Relaxed structures: YRuSn2

The outermost plane of Sn on both faces of a (001) film of YRuSn2 was replaced by Ga, In or Pb. The film has 12 atoms in its cell. They relaxed, at the in-plane lattice that an earlier step gave it.

A (001) film of YRuSn2, about 11 Å thick (on the ordered crystal's own axes), relaxed in PBEsol (Quantum ESPRESSO):
12
Lattice="5.7321 0.0012 0 -1.6197 3.992 0 0 0 23.3688" pbc="T T F"
Sn 0.727 2.62 6.522
Ru 2.022 0.82 7.953
Y 3.422 3.713 8.031
Sn 0.53 2.54 9.506
Sn 3.486 1.415 10.168
Y 0.669 0.272 11.684
Ru 2.018 3.144 11.684
Sn 3.486 1.415 13.201
Sn 0.53 2.54 13.863
Y 3.422 3.713 15.338
Ru 2.022 0.82 15.416
Sn 0.727 2.62 16.847

A (001) film of YRuSn2, about 11 Å thick (on the ordered crystal's own axes), with Ga for the outermost Sn, relaxed in PBEsol (Quantum ESPRESSO):
12
Lattice="5.7321 0.0012 0 -1.6197 3.992 0 0 0 23.2896" pbc="T T F"
Ga 0.83 2.661 6.697
Ru 1.963 0.796 7.878
Y 3.433 3.718 7.941
Sn 0.527 2.538 9.478
Sn 3.459 1.403 10.093
Y 0.632 0.257 11.645
Ru 2.008 3.139 11.645
Sn 3.459 1.403 13.197
Sn 0.527 2.538 13.812
Y 3.433 3.718 15.348
Ru 1.963 0.796 15.411
Ga 0.83 2.661 16.593

A (001) film of YRuSn2, about 11 Å thick (on the ordered crystal's own axes), with In for the outermost Sn, relaxed in PBEsol (Quantum ESPRESSO):
12
Lattice="5.7321 0.0012 0 -1.6197 3.992 0 0 0 23.2896" pbc="T T F"
In 0.692 2.605 6.417
Ru 2.013 0.817 7.9
Y 3.418 3.711 7.971
Sn 0.566 2.554 9.447
Sn 3.494 1.418 10.114
Y 0.676 0.274 11.645
Ru 2.022 3.145 11.645
Sn 3.494 1.418 13.176
Sn 0.566 2.554 13.843
Y 3.418 3.711 15.318
Ru 2.013 0.817 15.39
In 0.692 2.605 16.872

A (001) film of YRuSn2, about 11 Å thick (on the ordered crystal's own axes), with Pb for the outermost Sn, relaxed in PBEsol (Quantum ESPRESSO):
12
Lattice="5.7321 0.0012 0 -1.6197 3.992 0 0 0 23.2896" pbc="T T F"
Pb 0.714 2.614 6.341
Ru 2.031 0.824 7.932
Y 3.414 3.71 8.029
Sn 0.535 2.542 9.442
Sn 3.491 1.417 10.141
Y 0.686 0.278 11.645
Ru 2.006 3.138 11.645
Sn 3.491 1.417 13.148
Sn 0.535 2.542 13.848
Y 3.414 3.71 15.261
Ru 2.031 0.824 15.357
Pb 0.714 2.614 16.948
